WMoS6 (P3m1)

This crystal was modelled from WMoO6 (R3m) by rearranging the Mo and W atoms into a pattern of space group P3m1, then replacing O by S.

Method
r2SCAN: meta-GGA DFT (VASP), gave the structure
HSE06: hybrid DFT (VASP), at the r2SCAN geometry
PBEsol: plane-wave DFT (GPAW), relaxed for itself

Computing times, on virtual CPUs of a shared Intel Xeon server
Method | k-points | One run
r2SCAN (VASP) | 4×4×1 | not given
r2SCAN (GPAW) | 4×4×1 | 58 min on 8 CPUs
PBEsol (GPAW) | 4×4×1 | 8.4 min on 8 CPUs
mBEEF (VASP) | 4×4×1 | not given
sX-LDA (VASP) | 2×2×1 | not given
HSE06 (VASP) | 2×2×1 | not given
One run is the wall time to compute the 24-atom cell from scratch, at fixed geometry with those k-points, plus any analysis of its bands, orbitals and charges, which differs between methods.

A machine-learned potential finds that this structure, once disturbed, distorts and gains at least 153 meV per atom. Spin-orbit coupling is left out of the properties listed below, though the crystal holds W. The formation energy's elemental references include the S8 molecule.

Structure
data_WMoS6
_symmetry_space_group_name_H-M 'P3m1'
_symmetry_Int_Tables_number 156
_cell_length_a 6.652
_cell_length_b 6.652
_cell_length_c 17.204
_cell_angle_alpha 90
_cell_angle_beta 90
_cell_angle_gamma 120
loop_
_atom_site_label
_atom_site_fract_x
_atom_site_fract_y
_atom_site_fract_z
S1 0.1612 0.3224 0.3971
S2 0.0115 0.5058 0.7289
S3 0.3452 0.1726 0.062
S4 0.345 0.1725 0.5636
S5 0.161 0.322 0.8968
S6 0.0112 0.5056 0.2288
Mo1 0 0 0.5151
Mo2 0.3333 0.6667 0.8482
W1 0.6667 0.3333 0.1796
W2 0 0 0.0128
Mo3 0.3333 0.6667 0.3485
W3 0.6667 0.3333 0.6797

Properties
Method | Band gap (eV) | Formation energy (eV/atom) | Volume per atom (Å³)
r2SCAN | 0.08 | −0.124 | 27.47
HSE06 | 0.51 | n/a | n/a
PBEsol | 0.00 | −0.058 | 25.78

The r2SCAN gap is so narrow that the bands may be crossed or inverted. mBJ in the program VASP has no result, as it failed a test of convergence.

Stability
At 0 K, the machine-learned potential PET-OMAD-S finds it unstable, with imaginary vibration at the zone centre (down to 73i cm⁻¹).